Relaxed structures: NbIr

In NbIr, one Ir atom in 16 was replaced by Be, Y or Re. All runs used one cell of 32 atoms, in which the atoms and the lattice relaxed.

Be substituting for Ir in NbIr (P4/mmm), 1 in 16, relaxed in r2SCAN:
{"group": "I4/mmm", "cell": {"a": 8.056, "c": 15.527}, "sites": [["Be", "2b", 0, 0, 0.5], ["Ir", "2a", 0, 0, 0], ["Ir", "4c", 0, 0.5, 0], ["Ir", "4d", 0, 0.5, 0.25], ["Ir", "4e", 0, 0, 0.254], ["Ir", "8f", 0.25, 0.25, 0.25], ["Ir", "8h", 0.2468, 0.2468, 0.5], ["Nb", "16n", 0, 0.247, 0.1259], ["Nb", "16n", 0, 0.253, 0.3756]]}

Be substituting for Ir in NbIr (P4/mmm), 1 in 16, relaxed in PBEsol:
{"group": "I4/mmm", "cell": {"a": 7.998, "c": 15.468}, "sites": [["Be", "2b", 0, 0, 0.5], ["Ir", "2a", 0, 0, 0], ["Ir", "4c", 0, 0.5, 0], ["Ir", "4d", 0, 0.5, 0.25], ["Ir", "4e", 0, 0, 0.2525], ["Ir", "8f", 0.25, 0.25, 0.25], ["Ir", "8h", 0.2469, 0.2469, 0.5], ["Nb", "16n", 0, 0.2481, 0.1257], ["Nb", "16n", 0, 0.2519, 0.3756]]}

Y substituting for Ir in NbIr (P4/mmm), 1 in 16, relaxed in r2SCAN:
{"group": "I4/mmm", "cell": {"a": 8.183, "c": 15.538}, "sites": [["Ir", "2a", 0, 0, 0], ["Ir", "4c", 0, 0.5, 0], ["Ir", "4d", 0, 0.5, 0.25], ["Ir", "4e", 0, 0, 0.2709], ["Ir", "8f", 0.25, 0.25, 0.25], ["Ir", "8h", 0.2469, 0.2469, 0], ["Nb", "16n", 0, 0.236, 0.1263], ["Nb", "16n", 0, 0.2729, 0.3711], ["Y", "2b", 0, 0, 0.5]]}

Y substituting for Ir in NbIr (P4/mmm), 1 in 16, relaxed in PBEsol:
{"group": "I4/mmm", "cell": {"a": 8.113, "c": 15.5}, "sites": [["Ir", "2a", 0, 0, 0], ["Ir", "4c", 0, 0.5, 0], ["Ir", "4d", 0, 0.5, 0.25], ["Ir", "4e", 0, 0, 0.2679], ["Ir", "8f", 0.25, 0.25, 0.25], ["Ir", "8h", 0.2465, 0.2465, 0], ["Nb", "16n", 0, 0.2373, 0.1263], ["Nb", "16n", 0, 0.2716, 0.3711], ["Y", "2b", 0, 0, 0.5]]}

Re substituting for Ir in NbIr (P4/mmm), 1 in 16, relaxed in r2SCAN:
{"group": "I4/mmm", "cell": {"a": 8.124, "c": 15.406}, "sites": [["Ir", "2a", 0, 0, 0], ["Ir", "4c", 0, 0.5, 0], ["Ir", "4d", 0, 0.5, 0.25], ["Ir", "4e", 0, 0, 0.2541], ["Ir", "8f", 0.25, 0.25, 0.25], ["Ir", "8h", 0.2471, 0.2471, 0], ["Nb", "16n", 0, 0.2462, 0.1256], ["Nb", "16n", 0, 0.2534, 0.3761], ["Re", "2b", 0, 0, 0.5]]}

Re substituting for Ir in NbIr (P4/mmm), 1 in 16, relaxed in PBEsol:
{"group": "I4/mmm", "cell": {"a": 8.05, "c": 15.406}, "sites": [["Ir", "2a", 0, 0, 0], ["Ir", "4c", 0, 0.5, 0], ["Ir", "4d", 0, 0.5, 0.25], ["Ir", "4e", 0, 0, 0.2518], ["Ir", "8f", 0.25, 0.25, 0.25], ["Ir", "8h", 0.2483, 0.2483, 0], ["Nb", "16n", 0, 0.2477, 0.1252], ["Nb", "16n", 0, 0.2521, 0.3752], ["Re", "2b", 0, 0, 0.5]]}
